Trigonal As2Ga2S3Te3 from first principles

As2Ga2S3Te3 was derived from Sb2Ga2S3Te3 (R3m; itself made from Bi2Sb2Se3Te3 by substitution) by replacing Sb by As.

We optimised the atoms and lattice with plane-wave r2SCAN+rVV10 in VASP, keeping the symmetry.

Computing times, on virtual CPUs of a shared AMD EPYC server
Method | k-points | One run
r2SCAN+rVV10 (VASP) | 9×9×9 | 4.2 min on 12 CPUs
mBEEF (VASP) | 9×9×9 | 4.9 min on 6 CPUs
HSE06 (VASP) | 5×5×5 | 59 min on 16 CPUs
One run is the wall time to compute the 10-atom cell from scratch, at fixed geometry with those k-points, plus any analysis of its bands, orbitals and charges, which differs between methods.

The formation energy's elemental references include the S8 molecule. The density of states is a broadened average over interpolated bands, and can be 20% or more from the value at the Fermi level itself.

The crystal is trigonal (R3m). Its primitive cell in extended XYZ format, in Å:
10
Lattice="-3.7799 0 0 1.89 -3.2735 0 1.89 1.0912 18.8453" pbc="T T T"
S 0 0 0.032
S -1.89 -1.091 9.111
S 0 0 6.474
Ga 0 -2.182 7.574
Ga 0 0 17.41
As 0 -2.182 1.755
As 0 0 10.777
Te 1.89 -1.091 15.833
Te -1.89 -1.091 3.406
Te 0 -2.182 12.432

Property | r2SCAN+rVV10
Formation energy (eV/atom) | −0.257
Volume per atom (Å³) | 23.32
Density of states at E_F (states/eV per atom) | 0.13

It has no band gap in r2SCAN+rVV10.